CoIrNi2CuAl5 (Pm)

This crystal was built from Ir2Ni2CuAl5 (Pm; itself made from NiAl by substitution) by replacing 50% of the Ir by Co in an ordered pattern.

How was it computed?
Structure relaxed by PBEsol in the program VASP. Also run on that structure: r2SCAN (VASP). Relaxed separately: the machine-learned potential MACE-MPA-0.

Computing times, on virtual CPUs of a shared server
Method | k-points | One run
PBEsol (VASP) | 5×11×5 | 3.3 min on 4 CPUs
r2SCAN (VASP) | 5×11×5 | 7.6 min on 8 CPUs
MACE-MPA-0 | n/a | under 1 s on 1 CPU
One run is the wall time to compute the 10-atom cell from scratch, at fixed geometry with those k-points, plus any analysis of its bands, orbitals and charges, which differs between methods.

The density of states is a broadened average over interpolated bands, and can be 20% or more from the value at the Fermi level itself. The spins were started parallel, and another order may lie lower.

Where are the atoms?
Monoclinic, Pm (No. 6), with a = 6.480 Å, b = 2.896 Å, c = 6.518 Å, β = 90.7°
Al 1b (0.293, 1/2, 0.899), 1b (0.692, 1/2, 0.117), 1b (0.101, 1/2, 0.306), 1b (0.504, 1/2, 0.489), 1b (0.909, 1/2, 0.688)
Ni 1a (0.394, 0, 0.197), 1a (0.208, 0, 0.595)
Cu 1a (0.990, 0, 0.005)
Co 1a (0.807, 0, 0.401)
Ir 1a (0.602, 0, 0.802)

What does the calculation predict?
Property | PBEsol | MACE-MPA-0 | r2SCAN
Formation energy (eV/atom) | −0.631 | −0.618 | n/a
Spin moment per atom (μB) | 0.02 | n/a | 0.08
Volume per atom (Å³) | 12.23 | 12.49 | n/a
Bulk modulus (GPa) | n/a | 177 | n/a
Density of states within 0.4 eV of E_F (states/eV per atom) | 0.39 | n/a | 0.33

It has no band gap in PBEsol.

What is known of its stability?
At 0 K, MACE-MPA-0 finds no imaginary vibration in a supercell of 20 atoms.